Crystal record: Ba3SrTa2S9 (P-3m1)

This crystal was built from Ba3SrTa2O9 (P-3m1) by replacing O by S.

How was it computed?
Structure relaxed by r2SCAN in our DFT code. Also run on that structure: the hybrid HSE06 (VASP). Relaxed separately: PBEsol (our DFT code) and the machine-learned potential MACE-MPA-0.

Computing times, on virtual CPUs of a shared AMD EPYC server
Method | k-points | One run
r2SCAN (our DFT code) | 4×4×3 | 51 s on 1 CPU
PBEsol (our DFT code) | 4×4×3 | 31 s on 1 CPU
r2SCAN+D3(BJ)-ATM (our DFT code) | 4×4×3 | 24 s on 1 CPU
DD-r2SCANH (our DFT code) | 2×2×2 | 86 s on 1 CPU
HSE06 (VASP) | 3×3×2 | not given
MACE-MPA-0 | n/a | under 1 s on 1 CPU
One run is the wall time to compute the 15-atom cell from scratch, at fixed geometry with those k-points, plus any analysis of its bands, orbitals and charges, which differs between methods. One run of DD-r2SCANH (our DFT code) leaves out the run for its permittivity. Semilocal runs correct the energies, forces and stresses of HSE06 (VASP) for a coarse k-mesh, and a single run's time leaves them out.

A machine-learned potential finds that this structure, once disturbed, distorts and gains at least 25 meV per atom. The formation energy's elemental references include the S8 molecule. The HSE06 k-mesh is coarse, which can put its gap about 0.05 eV off.

What does the calculation predict?
Property | Method and value
Band gap (eV) | r2SCAN gives 0.95, HSE06 gives 1.42, PBEsol gives 0.56
Formation energy (eV/atom) | r2SCAN gives −1.826, PBEsol gives −1.596, MACE-MPA-0 gives −1.527
Volume per atom (Å³) | r2SCAN gives 27.27, PBEsol gives 26.42, MACE-MPA-0 gives 27.54
Bulk modulus (GPa) | PBEsol gives 49, MACE-MPA-0 gives 46
Harmonic-mean electron mass (m_e) | r2SCAN gives 0.370, HSE06 gives 0.360, PBEsol gives 0.295
Harmonic-mean hole mass (m_e) | r2SCAN gives 0.79, HSE06 gives 0.75, PBEsol gives 0.70

In r2SCAN the gap is nearly direct; the valence edge is mainly S p; the conduction edge is mainly Ta d.

What is known of its stability?
At 0 K, r2SCAN finds it unstable, with imaginary vibration at the zone centre (down to 83i cm⁻¹).

Where are the atoms?
Trigonal, P-3m1 (No. 164), with a = 6.988 Å, c = 9.671 Å
S 3e (0, 1/2, 0), 6i (0.3374, 0.1687, 0.292)
Sr 1b (0, 0, 1/2)
Ba 1a (0, 0, 0), 2d (1/3, 2/3, 0.253)
Ta 2d (2/3, 1/3, 0.170)

Sr has 6 S at 2.86 Å; Ta has 6 S at 2.32 to 2.60 Å.